Relaxed structures from a DFT study of As on Ti's site in TiO2 (I41/amd)

They can include metastable forms and reference structures, such as a clean host or a free molecule. Learned potentials proposed many of the starting structures, and made any amorphous part.

A periodic cell (AsO48Ti23, charge +1), relaxed in DD-RSH-CAM:
72
Lattice="0 0 9.58 -7.5551 7.5551 0 -9.4438 -1.8888 4.79" pbc="T T T"
Ti -3.767 2.831 1.149
Ti -7.557 6.62 1.247
O -5.655 2.839 1.612
O -9.447 6.618 1.643
O -3.725 2.83 3.109
O -7.54 2.817 3.165
O -11.329 6.586 3.168
O -7.561 6.582 3.185
Ti -5.666 -0.953 3.588
Ti -5.669 2.843 3.574
Ti -9.45 2.857 3.597
Ti -9.454 6.612 3.612
O -5.635 0.95 4
O -1.88 0.931 4.019
O -13.216 4.721 4.017
O -5.644 4.718 4.017
O -9.442 4.669 4.074
O -9.442 0.945 4.174
O -5.676 -0.944 5.547
O -13.218 2.833 5.548
O -5.672 2.836 5.543
O -9.448 -0.87 5.638
O -9.444 2.758 5.639
O -9.446 6.599 5.572
Ti -5.677 0.946 5.94
As -9.443 0.944 5.987
Ti -1.895 0.937 5.989
Ti -13.221 4.722 5.987
Ti -9.442 4.71 6.037
Ti -5.669 4.718 5.988
O -11.256 0.945 6.337
O -7.631 0.947 6.336
O -3.79 0.944 6.402
O -15.111 4.731 6.428
O -11.332 4.72 6.427
O -7.553 4.724 6.433
O -9.444 0.942 7.801
O -5.717 0.942 7.9
O -1.902 0.953 7.957
O -13.22 4.716 7.959
O -9.437 4.74 7.975
O -5.668 4.737 7.959
Ti -11.356 0.946 8.377
Ti -7.532 0.94 8.376
Ti -3.775 0.932 8.364
Ti -15.101 4.721 8.387
Ti -11.342 4.721 8.388
Ti -7.544 4.718 8.401
O -7.565 -0.939 8.807
O -11.312 2.826 8.808
O -7.557 2.847 8.809
O -3.799 2.827 8.791
O -11.346 6.613 8.806
O -7.552 6.661 8.864
O -11.322 0.938 10.32
O -3.78 0.942 10.333
O -7.578 0.952 10.317
O -15.12 4.727 10.353
O -11.332 4.719 10.352
O -7.558 4.734 10.363
Ti -7.551 -0.948 10.778
Ti -11.334 2.834 10.776
Ti -7.548 2.84 10.778
Ti -11.329 6.614 10.778
O -9.451 -0.927 11.238
O -5.672 -0.934 11.202
O -13.217 2.831 11.203
O -9.438 2.826 11.236
O -7.561 -0.933 12.749
O -11.326 2.811 12.749
Ti -9.439 -0.97 13.179
Ti -13.222 2.842 13.167

A periodic cell (AsO48Ti23, net moment 1 μB), relaxed in DD-RSH-CAM:
72
Lattice="0 0 9.58 -7.5551 7.5551 0 -9.4438 -1.8888 4.79" pbc="T T T"
Ti -3.779 2.833 1.179
Ti -7.559 6.61 1.207
O -5.674 2.833 1.618
O -9.447 6.612 1.627
O -3.766 2.828 3.145
O -7.549 2.826 3.16
O -11.329 6.602 3.158
O -7.554 6.598 3.171
Ti -5.663 -0.948 3.587
Ti -9.445 2.84 3.604
Ti -5.668 2.832 3.579
Ti -9.443 6.608 3.596
O -5.654 0.943 4.004
O -1.88 0.939 4.014
O -13.217 4.718 4.014
O -9.448 4.71 4.031
O -5.658 4.718 4.015
O -9.44 0.94 4.09
O -5.674 2.836 5.549
O -9.454 -0.922 5.584
O -5.667 -0.944 5.551
O -13.228 2.836 5.551
O -9.437 2.814 5.587
O -9.445 6.618 5.558
As -9.444 0.946 5.984
Ti -5.667 0.946 5.966
Ti -1.886 0.953 5.983
Ti -13.223 4.723 5.981
Ti -9.445 4.724 5.997
Ti -5.668 4.723 5.981
O -7.579 0.938 6.378
O -3.778 0.949 6.407
O -11.313 0.953 6.381
O -15.112 4.728 6.417
O -11.335 4.723 6.417
O -7.556 4.729 6.419
O -9.441 0.941 7.873
O -5.671 0.947 7.929
O -13.217 4.715 7.949
O -5.663 4.721 7.949
O -1.888 0.941 7.954
O -9.438 4.727 7.959
Ti -11.347 0.943 8.362
Ti -7.54 0.938 8.361
Ti -3.768 0.938 8.37
Ti -15.105 4.719 8.382
Ti -11.332 4.72 8.383
Ti -7.55 4.714 8.387
O -7.552 -0.948 8.802
O -11.323 2.831 8.806
O -7.554 2.832 8.801
O -3.784 2.829 8.799
O -11.335 6.61 8.802
O -7.547 6.615 8.823
O -11.333 0.948 10.337
O -7.565 0.945 10.332
O -3.779 0.944 10.34
O -15.116 4.726 10.347
O -11.335 4.722 10.346
O -7.559 4.721 10.35
Ti -7.561 -0.94 10.773
Ti -11.33 2.828 10.775
Ti -7.562 2.83 10.768
Ti -11.335 6.611 10.773
O -9.447 -0.935 11.209
O -5.671 -0.938 11.202
O -13.223 2.836 11.201
O -9.447 2.832 11.21
O -7.551 -0.946 12.743
O -11.329 2.821 12.746
Ti -9.439 -0.958 13.183
Ti -13.219 2.831 13.165

A periodic cell (AsO48Ti23, charge -1), relaxed in DD-RSH-CAM:
72
Lattice="0 0 9.58 -7.5551 7.5551 0 -9.4438 -1.8888 4.79" pbc="T T T"
Ti -3.804 2.834 1.225
Ti -7.551 6.582 1.169
O -5.685 2.833 1.639
O -9.443 6.607 1.614
O -7.571 2.844 3.162
O -3.828 2.829 3.211
O -11.336 6.631 3.161
O -7.549 6.632 3.153
Ti -5.665 -0.939 3.594
Ti -9.448 2.834 3.58
Ti -5.679 2.826 3.608
Ti -9.437 6.62 3.577
O -9.44 0.944 3.907
O -5.689 0.939 4.033
O -1.896 0.961 4.023
O -13.217 4.722 4.022
O -5.682 4.725 4.024
O -9.451 4.772 3.977
O -9.451 -1.034 5.483
O -9.441 2.922 5.483
O -9.445 6.63 5.545
O -5.655 -0.948 5.563
O -13.241 2.837 5.563
O -5.669 2.833 5.572
As -9.44 0.944 5.988
Ti -5.637 0.942 6.018
Ti -1.874 0.956 5.987
Ti -13.22 4.721 5.986
Ti -9.445 4.749 5.96
Ti -5.663 4.724 5.987
O -3.757 0.95 6.428
O -15.107 4.717 6.411
O -11.335 4.733 6.41
O -7.554 4.732 6.404
O -7.467 0.932 6.49
O -11.423 0.964 6.491
O -9.449 4.694 7.942
O -5.615 0.944 7.996
O -1.873 0.926 7.952
O -13.221 4.717 7.952
O -5.663 4.694 7.951
O -9.443 0.942 8.077
Ti -11.337 0.949 8.391
Ti -7.56 0.939 8.392
Ti -3.767 0.948 8.397
Ti -15.115 4.721 8.381
Ti -11.329 4.723 8.38
Ti -7.561 4.709 8.366
O -7.53 -0.954 8.816
O -11.349 2.843 8.817
O -7.539 2.818 8.814
O -3.751 2.838 8.825
O -11.31 6.608 8.814
O -7.544 6.558 8.768
O -15.106 4.716 10.347
O -11.344 4.728 10.347
O -7.559 4.702 10.336
O -7.542 0.935 10.387
O -3.782 0.943 10.361
O -11.352 0.953 10.387
Ti -7.555 -0.944 10.779
Ti -11.332 2.83 10.778
Ti -7.567 2.821 10.777
Ti -11.333 6.606 10.78
O -9.435 -0.954 11.167
O -5.66 -0.947 11.208
O -13.227 2.844 11.207
O -9.453 2.849 11.167
O -7.546 -0.967 12.74
O -11.343 2.845 12.741
Ti -9.442 -0.947 13.161
Ti -13.224 2.828 13.175
